Computed properties of Zr3TiNi4In2Sb2 (C2)

Zr3TiNi4In2Sb2 was modelled from Ti2Ni2InSb (I-42d) by replacing 75% of the Ti by Zr in an ordered pattern.

How was it computed?
The DFT code relaxed the cell in HSE06, with the DFT code's soft PAW datasets, plane waves to 420 eV, Gaussian smearing of 0.02 eV, and energies, forces and stresses corrected to twice the k-points along each axis by r2SCAN's change. A copy was also relaxed with the machine-learned potential PET-OMat-S and PBEsol.

Computing times, on virtual CPUs of a shared Intel Xeon server
Method | k-points | One run
HSE06 | 4×4×4 | 4.8 min on 4 CPUs
PBEsol | 6×6×6 | 2.5 min on 8 CPUs
r2SCAN | 6×6×6 | 3.7 min on 8 CPUs
r2SCAN+rVV10 | 6×6×6 | 4.2 min on 2 CPUs
HSEsol | 3×3×3 | 4.3 min on 2 CPUs
PET-OMat-S | n/a | under 1 s on 1 CPU
One run is the wall time to compute the 12-atom cell from scratch, at fixed geometry with those k-points, plus any analysis of its bands, orbitals and charges, which differs between methods. Semilocal runs correct the energies, forces and stresses of HSE06 and HSEsol for a coarse k-mesh, and a single run's time leaves them out.

The properties listed below are for a state with no moment on Ni. Spin-orbit coupling is left out of the properties listed below, though the crystal holds Sb.

Where are the atoms?
The crystal is monoclinic (C2). Its primitive cell in fractional coordinates:
a, b, c = 7.405, 7.405, 7.408 Å; α, β, γ = 131.83°, 131.88°, 70.42°
Zr 0.9963 0.4963 0.5
Zr 0.5033 0.0033 0.5
Zr 0.7543 0.7543 0
Ti 0.2457 0.2457 0
Ni 0.6069 0.6172 0.479
Ni 0.3728 0.871 0.9894
Ni 0.1382 0.1279 0.521
Ni 0.8816 0.3834 0.0106
In 0.7498 0.2498 0.5
In 0.002 0.002 0
Sb 0.2499 0.7499 0.5
Sb 0.4992 0.4992 0

What does the calculation predict?
Property | Method and value
Band gap (eV) | HSE06 gives 0.56, PBEsol gives 0.43
Formation energy (eV/atom) | HSE06 gives −0.696, PET-OMat-S gives −0.561, PBEsol gives −0.627
Volume per atom (Å³) | HSE06 gives 18.41, PET-OMat-S gives 18.86, PBEsol gives 18.19
Bulk modulus (GPa) | PET-OMat-S gives 117

In HSE06 the gap is direct.

What is known of its stability?
At 0 K, PET-OMat-S finds no imaginary vibration at the zone centre. Its HSE06 energy of mixing from Ti2Ni2InSb and Zr2Ni2InSb in the I-42d structure is +12 meV/atom.